Relaxed structures: CoCdAs

One point defect at a time was put into CoCdAs: As vacancy; As interstitial. The perfect cell has 24 atoms. Its lattice was held, and the atoms relaxed.

CoCdAs (P4/nmm), spin-polarized, relaxed in PBEsol (VASP):
{"group": "P4/nmm", "origin": 2, "cell": {"a": 4.016, "c": 5.98}, "sites": [["As", "2c", 0.25, 0.25, 0.7832], ["Cd", "2c", 0.25, 0.25, 0.3279], ["Co", "2a", 0.25, 0.75, 0]]}

A neutral As vacancy in CoCdAs (P4/nmm), 24-atom cell, spin-polarized, relaxed in PBEsol (VASP):
{"group": "I4mm", "cell": {"a": 8.033, "c": 11.96}, "sites": [["As", "2a", 0, 0, 0.8753], ["As", "4b", 0, 0.5, 0.3925], ["As", "8c", 0.2439, 0.2439, 0.1054], ["Cd", "2a", 0, 0, 0.1704], ["Cd", "2a", 0, 0, 0.6488], ["Cd", "4b", 0, 0.5, 0.1714], ["Cd", "8c", 0.2021, 0.2021, 0.3396], ["Co", "8d", 0, 0.2415, 0.9882], ["Co", "8d", 0, 0.2721, 0.5134]]}

A neutral As interstitial in CoCdAs (P4/nmm), 24-atom cell, spin-polarized, relaxed in PBEsol (VASP):
25
Lattice="0 8.0325 0 -8.0325 0 0 4.0163 4.0163 5.9802" pbc="T T T"
Co -2.224 1.83 0.098
Co -4.194 3.8 0.098
Co -7.809 4.28 0.114
Co -1.744 6.248 0.114
Co -6.004 1.997 0.185
Co -4.027 8.053 0.185
As -0.089 2.114 1.011
As -3.91 5.936 1.011
As 0.133 6.157 1.478
As -4.034 1.99 1.555
Cd -1.945 4.08 1.689
Cd -6.006 8.051 2.013
Cd -6.081 3.984 2.076
Cd -2.04 7.976 2.076
Cd -3.777 5.295 3.526
Cd -0.73 10.28 3.526
Cd 0.018 6.043 4.113
Cd -3.972 10.084 4.148
As 2.897 7.213 4.574
As 1.189 8.921 4.574
As 1.93 4.01 4.749
As -2.014 7.954 4.749
As -1.911 4.113 4.883
Co -3.971 4.088 5.964
Co -1.936 10.086 5.964
